Monoclinic Ca2BiTaO6 from first principles

The starting structure is that of SrRuO3 (Pnma), with Ru replaced by equal parts of Bi and Ta and Sr replaced by Ca in one ordered arrangement.

Structure relaxed by PBEsol in the program VASP. Also run on that structure: the hybrid PBE0 (VASP). Relaxed separately: the machine-learned potential SevenNet-l3i5.

Computing times, on virtual CPUs of a shared server
Method | k-points | One run
PBEsol (VASP) | 3×4×4 | 5.6 min on 2 CPUs
r2SCAN+rVV10 (VASP) | 3×4×4 | 3.4 min on 16 CPUs
PBE0 (VASP) | 2×2×2 | 5.8 min on 12 CPUs
SevenNet-l3i5 | n/a | 1.1 s on 1 CPU
One run is the wall time to compute the 20-atom cell from scratch, at fixed geometry with those k-points, plus any analysis of its bands, orbitals and charges, which differs between methods.

A machine-learned potential finds that this structure, once disturbed, distorts and gains at least 25 meV per atom. Spin-orbit coupling is left out of the properties listed below, though the crystal holds Bi.

The crystal is monoclinic (P21/c). Its primitive cell in POSCAR format:
Ca2BiTaO6
1.0
8.719 0 0.0412
0 5.431 0
0.0296 0 5.8131
O Ca Ta Bi
12 4 2 2
Direct
0.0502 0.2143 0.7831
0.391 0.3071 0.2998
0.609 0.8071 0.2002
0.9498 0.7143 0.7169
0.9498 0.7857 0.2169
0.609 0.6929 0.7002
0.391 0.1929 0.7998
0.0502 0.2857 0.2831
0.2101 0.6168 0.9629
0.2101 0.8832 0.4629
0.7899 0.3832 0.0371
0.7899 0.1168 0.5371
0.2367 0.4661 0.5645
0.2367 0.0339 0.0645
0.7633 0.5339 0.4355
0.7633 0.9661 0.9355
0 0 0.5
0 0.5 0
0.5 0.5 0
0.5 0 0.5

At 0 K, SevenNet-l3i5 finds it unstable, with imaginary vibration at the zone centre (down to 72i cm⁻¹).

Method | Band gap (eV) | Formation energy (eV/atom) | Volume per atom (Å³) | Bulk modulus (GPa)
PBEsol | 0.00 | −2.552 | 13.76 | n/a
PBE0 | 1.60 | n/a | n/a | n/a
SevenNet-l3i5 | n/a | −2.462 | 14.22 | 106

It has no band gap in PBEsol.